Relaxed structures: CrRu8

In CrRu8, a fraction x of the Ru atoms was replaced by Pd. Every composition used one cell of 9 atoms with 8 of these sites, and the atoms and the lattice relaxed.

CrRu8 (I4/mmm), relaxed in PBEsol (VASP):
{"group": "I4/mmm", "cell": {"a": 7.959, "c": 3.746}, "sites": [["Cr", "2a", 0, 0, 0], ["Ru", "8h", 0.1649, 0.1649, 0.5], ["Ru", "8i", 0, 0.3315, 0]]}

CrPd8 (I4/mmm), spin-polarized, relaxed in PBEsol (VASP):
{"group": "I4/mmm", "cell": {"a": 8.186, "c": 3.843}, "sites": [["Cr", "2a", 0, 0, 0], ["Pd", "8h", 0.1637, 0.1637, 0.5], ["Pd", "8i", 0, 0.3298, 0]]}
